Crystal record: SmCoIn3 (P4/mmm)

The starting structure is that of YRuGa3 (Pm-3m), with Y replaced by Sm, Ru replaced by Co, and Ga replaced by In.

Method
VASP relaxed the atoms and the lattice in PBE, with PBE PAW potentials (Co, In_d, Sm_3), a 520 eV cutoff, Gaussian smearing of 0.1 eV and 4×4×4 k-points along the computed cell's own vectors. The spins are collinear and spin–orbit coupling is left out, so no moment has an orbital part. An atom's moment is the part within a sphere round it, so the atoms' moments needn't add up to the cell's. In a test, such moments on V to Ni lay typically 0.2 to 0.4 μB from measured ordered moments. In a test, a search of spin orders like the one below ended with antiparallel spins for three in four known antiferromagnets, and with parallel ones for seven in eight ferromagnets.

Computing times, on virtual CPUs of a shared server
Method | k-points | Work | Runs | Total CPU time
PBE (VASP) | 4×4×4 | 1 cell of 15 atoms, relaxed | 6 | 2.1 h
A total includes any relaxation, mostly from another method's geometry, and further runs for band edges, spin states, other properties or references, whose cells and meshes can differ.

The relaxed crystal lies within 0.1 Å of the higher symmetry Pm-3m. In a test of crystals so near a higher symmetry, about one in twenty had stopped over 1 meV per atom short of its minimum. The 4f electrons of Sm are frozen in the core, as in Sm³⁺, so no computed moment includes theirs. By Hund's rules the free ion has 0.71 μB, from spin and orbit together, and a crystal's field can lower that. The PBE formation energy is against the pure elements, each relaxed by the same method, and has no fitted corrections. In a test on known compounds, such values lay typically 0.05 eV per atom from measured enthalpies, and over 0.18 in one case of ten. It doesn't show whether the crystal is stable against other compounds.

Structure
The crystal is tetragonal, P4/mmm (No. 123), with a = 6.906 Å, c = 6.877 Å. These and the sites are of the conventional cell, and the computed one has 15 atoms.

Element | Site | Position | Spin moment in PBE, without the 4f electrons of Sm (μB)
Co | 2f | 0, 1/2, 0 | 0.92
Co | 1b | 0, 0, 1/2 | −0.83
In | 1d | 1/2, 1/2, 1/2 | −0.01
In | 8r | 0.2152, 0.2152, 0.2153 | 0.00
Sm | 2e | 0, 1/2, 1/2 | −0.01
Sm | 1c | 1/2, 1/2, 0 | 0.03

Results
Property | Method and value
Net spin moment of the 15-atom cell, without the 4f electrons of Sm | PBE gives 0.90 μB
Formation energy | PBE gives −0.224 eV/atom
Volume | PBE gives 21.86 Å³ per atom

In PBE the state given has antiparallel spins that don't cancel, and no gap or one of under 0.1 eV. Its spins started with sizes of 2.5 μB on Co. The crystal was first relaxed from a start with parallel spins, and one other pattern of signs was then tried at that geometry. That lay 10 meV per atom of Co below the first state, so it was relaxed in its turn and is the one given. The first had parallel spins, with a net moment of 1.64 μB for this cell. An order that wasn't tried may lie lower. The relaxation kept the symmetry of the atoms and their starting spins. Any distortions of under 0.02 Å were then averaged out. The crystal started in the space group Pm-3m and ended in P4/mmm. That change may belong to this one state at 0 K, and need not be seen in a sample.